Relaxed structures: NiGe

Films of NiGe with (001) faces were cut to different thicknesses. Each has the bulk's composition, and bare surfaces. The in-plane lattice was held at the bulk's, and all atoms relaxed.

The (001) surface of NiGe (Pnma), 5.8 Å film, relaxed in PBE (VASP):
8
Lattice="5.3987 0 0 0 3.4837 0 0 0 17.823" pbc="T T F"
Ge 3.665 0.871 6.622
Ni 5.169 2.613 7.354
Ni 2.674 2.613 7.893
Ge 1.087 0.871 8.18
Ge 4.312 2.613 9.643
Ni 2.724 0.871 9.93
Ni 0.229 0.871 10.468
Ge 1.734 2.613 11.201

The (001) surface of NiGe (Pnma), 8.8 Å film, relaxed in PBE (VASP):
12
Lattice="5.3987 0 0 0 3.4837 0 0 0 20.7457" pbc="T T F"
Ge 3.751 0.871 6.549
Ni 5.275 2.613 7.259
Ni 2.7 2.613 7.788
Ge 1.085 0.871 8.295
Ge 4.35 2.613 9.468
Ni 2.73 0.871 10.028
Ni 0.03 0.871 10.718
Ge 1.651 2.613 11.278
Ge 3.785 0.871 12.45
Ni 0 2.613 12.957
Ni 2.576 2.613 13.486
Ge 1.052 0.871 14.197

The (001) surface of NiGe (Pnma), 11.7 Å film, relaxed in PBE (VASP):
16
Lattice="5.3987 0 0 0 3.4837 0 0 0 23.6685" pbc="T T F"
Ge 3.722 0.871 6.589
Ni 5.257 2.613 7.246
Ni 2.671 2.613 7.821
Ge 1.051 0.871 8.304
Ge 4.339 2.613 9.471
Ni 2.708 0.871 10.033
Ni 0.035 0.871 10.708
Ge 1.664 2.613 11.32
Ge 3.735 0.871 12.349
Ni 5.364 2.613 12.96
Ni 2.69 2.613 13.636
Ge 1.06 0.871 14.197
Ge 4.347 2.613 15.365
Ni 2.728 0.871 15.848
Ni 0.141 0.871 16.422
Ge 1.677 2.613 17.079
